Relaxed structures: GaAl4NAs4

In GaAl4NAs4, every Ga atom was replaced by B or In. Each began in the structure of GaAl4NAs4, and the atoms and the lattice relaxed within its symmetry.

BAl4NAs4 (Imm2), unstable to distortion according to a learned potential, relaxed in PBEsol (VASP):
{"group": "Imm2", "cell": {"a": 3.737, "b": 19.405, "c": 5.066}, "sites": [["Al", "4d", 0, 0.1954, 0.9838], ["Al", "4d", 0, 0.4253, 0.9607], ["As", "4d", 0, 0.0818, 0.7732], ["As", "4d", 0, 0.3085, 0.7781], ["B", "2a", 0, 0, 0.0365], ["N", "2b", 0, 0.5, 0.7218]]}

InAl4NAs4 (Imm2), relaxed in PBEsol (VASP):
{"group": "Imm2", "cell": {"a": 3.932, "b": 19.443, "c": 5.462}, "sites": [["Al", "4d", 0, 0.2032, 0.9824], ["Al", "4d", 0, 0.4184, 0.9785], ["As", "4d", 0, 0.0976, 0.7398], ["As", "4d", 0, 0.3092, 0.7422], ["In", "2a", 0, 0, 0.0716], ["N", "2b", 0, 0.5, 0.7927]]}

InAl4NAs4 (Imm2), held on the lattice of GaAl4NAs4, relaxed in r2SCAN (VASP):
{"group": "Imm2", "cell": {"a": 3.868, "b": 19.395, "c": 5.333}, "sites": [["Al", "4d", 0, 0.2033, 0.0188], ["Al", "4d", 0, 0.4181, 0.0223], ["As", "4d", 0, 0.0981, 0.2599], ["As", "4d", 0, 0.309, 0.2563], ["In", "2a", 0, 0, 0.9299], ["N", "2b", 0, 0.5, 0.2058]]}

InAl4NAs4 (Imm2), held on the lattice of GaAl4NAs4, relaxed in PBEsol (VASP):
{"group": "Imm2", "cell": {"a": 3.861, "b": 19.45, "c": 5.322}, "sites": [["Al", "4d", 0, 0.2039, 0.0197], ["Al", "4d", 0, 0.4187, 0.0225], ["As", "4d", 0, 0.0979, 0.2584], ["As", "4d", 0, 0.3098, 0.2554], ["In", "2a", 0, 0, 0.929], ["N", "2b", 0, 0.5, 0.2089]]}
